Relaxed structures: YPd3N2I2

In YPd3N2I2, one I atom in 8 (3-fold site) was replaced by Br or Te. All runs used one cell of 32 atoms, in which the atoms and the lattice relaxed.

Br substituting for I (3-fold site) in YPd3N2I2 (Cc), 1 in 8, relaxed in PBE:
32
Lattice="-1.1259 7.1881 -5.8313 7.1232 -0.8423 -5.8201 -8.7166 -0.8223 -5.7777" pbc="T T T"
I -1.271 5.537 -13.16
I -5.442 4.86 -12.852
I 2.467 4.832 -12.831
Pd 0.98 2.612 -11.635
Pd -4.234 1.3 -11.382
N 1.716 1.107 -10.374
I -2.104 -0.598 -10.153
Pd -8.495 5.445 -10.18
Pd -0.554 5.352 -10.223
N -7.527 3.722 -10.033
N 0.417 3.656 -10.031
I -2.865 3.148 -9.94
Y -0.09 1.713 -9.039
Pd 2.937 1.497 -8.726
Pd -5.032 1.554 -8.72
Pd -6.436 4.213 -8.471
Pd 1.516 4.194 -8.502
N -6.547 2.242 -7.461
N 1.443 2.231 -7.473
Pd 5.723 0.043 -7.279
Pd -2.199 0.109 -7.297
I -0.484 6.3 -7.182
N -3.937 1.023 -7.124
N 3.994 0.974 -7.121
Y -5.858 0.431 -6.141
Y 2.056 0.414 -6.13
Pd 1.817 3.474 -5.836
Pd -3.43 2.132 -5.595
N 2.451 1.956 -4.558
I -1.206 0.179 -4.343
Br -2.021 3.767 -4.169
Y 0.628 2.603 -3.273

Te substituting for I (3-fold site) in YPd3N2I2 (Cc), 1 in 8, relaxed in PBE:
32
Lattice="-1.3029 7.2689 -5.9685 6.9981 -0.8278 -5.6871 -8.8305 -0.6935 -5.9856" pbc="T T T"
I -1.638 5.833 -13.479
I 2.085 4.965 -12.927
I -5.697 5.102 -12.947
Pd 0.743 2.753 -11.655
Pd -4.484 1.425 -11.623
N 1.451 1.189 -10.399
Pd -8.885 5.535 -10.432
I -2.343 -0.475 -10.333
I -3.037 3.257 -10.205
N -7.871 3.842 -10.186
Pd -0.646 5.469 -10.159
N 0.297 3.77 -10.005
Te 4.808 3.022 -9.934
Y -0.302 1.837 -9.034
Pd -5.225 1.747 -8.947
Pd 2.786 1.666 -8.797
Pd -6.755 4.352 -8.636
Pd 1.465 4.266 -8.51
Pd -2.484 0.244 -7.576
N -6.736 2.392 -7.639
N 1.25 2.282 -7.469
N -4.125 1.263 -7.363
I -0.667 6.289 -7.262
Pd 5.561 0.023 -7.217
N 3.847 1.026 -7.202
Y -6.037 0.583 -6.347
Y 1.911 0.493 -6.16
Pd 1.544 3.516 -5.818
Pd -3.569 2.205 -5.745
N 2.403 2.05 -4.606
I -1.148 0.141 -4.304
Y 0.554 2.563 -3.223
